Hexagonal Tb3CoGaS7 from first principles

The starting structure is Materials Project mp-1192199.

VASP relaxed the atoms and the lattice in PBE, with PBE PAW potentials (S, Co, Ga_d, Tb_3), a 520 eV cutoff, Gaussian smearing of 0.05 eV and 3×3×4 k-points along the computed cell's own vectors. The spins are collinear and spin–orbit coupling is left out, so no moment has an orbital part. An atom's moment is the part within a sphere round it, so the atoms' moments needn't add up to the cell's. In a test, such moments on V to Ni lay typically 0.2 to 0.4 μB from measured ordered moments. In a test, a search of spin orders like the one below ended with antiparallel spins for three in four known antiferromagnets, and with parallel ones for seven in eight ferromagnets.

Computing times, on virtual CPUs of a shared Intel Xeon server
Method | k-points | Work | Runs | Total CPU time
PBE (VASP) | 3×3×4 | 1 cell of 24 atoms, relaxed | 3 | 2 h
A total includes any relaxation, mostly from another method's geometry, and further runs for band edges, spin states, other properties or references, whose cells and meshes can differ.

The 4f electrons of Tb are frozen in the core, as in Tb³⁺, so no computed moment includes theirs. By Hund's rules the free ion has 9 μB, from spin and orbit together, and a crystal's field can lower that. The PBE formation energy is against the pure elements, each relaxed by the same method. It includes the fitted corrections of Wang et al. (2021) that the Materials Project uses: −0.503 eV for each S. In a test on known compounds, such values lay typically 0.05 eV per atom from measured enthalpies, and over 0.18 in one case of ten. It doesn't show whether the crystal is stable against other compounds.

Net spin moment of the 24-atom cell, without the 4f electrons of Tb: PBE gives 2.00 μB
Formation energy: PBE gives −1.760 eV/atom
Volume: PBE gives 20.38 Å³ per atom

In PBE the state given has parallel spins, and no gap or one of under 0.1 eV. Its spins started with sizes of 4 μB on Co. The crystal was first relaxed from a start with parallel spins, and one other pattern of signs was then tried at that geometry. The first state is the one given. The other had antiparallel spins that cancel, and lay 98 meV per atom of Co above it. An order that wasn't tried may lie lower. The relaxation kept the symmetry of the atoms and their starting spins. Any distortions of under 0.02 Å were then averaged out.

The crystal is hexagonal, P63 (No. 173), with a = 9.561 Å, c = 6.180 Å. These and the sites are of the conventional cell, and the computed one has 24 atoms.

Element | Site | Position | Spin moment in PBE, without the 4f electrons of Tb (μB)
S | 6c | 0.0972, 0.2226, 0.2271 | 0.01
S | 6c | 0.5205, 0.0850, 0.0545 | 0.00
S | 2b | 1/3, 2/3, 0.0336 | 0.00
Co | 2a | 0, 0, 0.4810 | 0.84
Ga | 2b | 1/3, 2/3, 0.3991 | 0.00
Tb | 6c | 0.3740, 0.2161, 0.3248 | 0.02

The measured lattice constant a is 9.6216 Å at 173 K (Rudyk et al., 2014; the middle of 3 reports), while PBE gives 9.561 Å. The measured lattice constant c is 6.0972 Å at 173 K (Rudyk et al., 2014; the middle of 3 reports), while PBE gives 6.180 Å.